Crystal record: Cs2PdBiAs (Amm2)

The starting structure is that of Cs2PdBi2 (Cmcm), with half of the Bi replaced by As in one ordered arrangement.

We optimised the atoms and lattice with plane-wave PBE in VASP, keeping the symmetry. We then ran the hybrid HSE06@PBE (GPAW) and r2SCAN (GPAW) on the result.

Computing times, on virtual CPUs of a shared server
Method | k-points | One run
PBE (VASP) | 4×4×4 | not given
r2SCAN (GPAW) | 4×4×4 | 8.1 min on 8 CPUs
HSE06@PBE (GPAW) | 2×2×2 | 1.9 min on 4 CPUs
One run is the wall time to compute the 10-atom cell from scratch, at fixed geometry with those k-points, plus any analysis of its bands, orbitals and charges, which differs between methods.

Spin-orbit coupling is left out of the properties listed below, though the crystal holds Bi. In PBE, the conduction edge lies off the points of symmetry and was only roughly located, which at times puts the electron mass 10% or more off.

The crystal is orthorhombic (Amm2). Its primitive cell in JSON:
{"lattice_angstrom": [[6.8238, 0.0, 0.0], [0.0, 3.7762, 7.7048], [0.0, -3.7762, 7.7048]], "species": ["As", "As", "Pd", "Pd", "Cs", "Cs", "Cs", "Cs", "Bi", "Bi"], "fractional": [[0.0, 0.2581, 0.9377], [0.0, 0.9377, 0.2581], [0.7625, 0.9998, 0.9998], [0.2375, 0.9998, 0.9998], [0.0, 0.4207, 0.4207], [0.5, 0.6035, 0.6035], [0.0, 0.7911, 0.7911], [0.5, 0.1919, 0.1919], [0.5, 0.0962, 0.7012], [0.5, 0.7012, 0.0962]]}

Property | Method and value
Band gap (eV) | PBE gives 0.53, HSE06@PBE gives 1.04, r2SCAN gives 0.76
Formation energy (eV/atom) | PBE gives −0.457
Volume per atom (Å³) | PBE gives 39.71
Harmonic-mean electron mass (m_e) | PBE gives 0.308

In PBE the gap is indirect. Local-orbital LDA in the program SIESTA disagrees on the volume per atom, giving 34.34 Å³. The machine-learned potential SevenNet-l3i5 has no result, as it relaxes the crystal to another structure.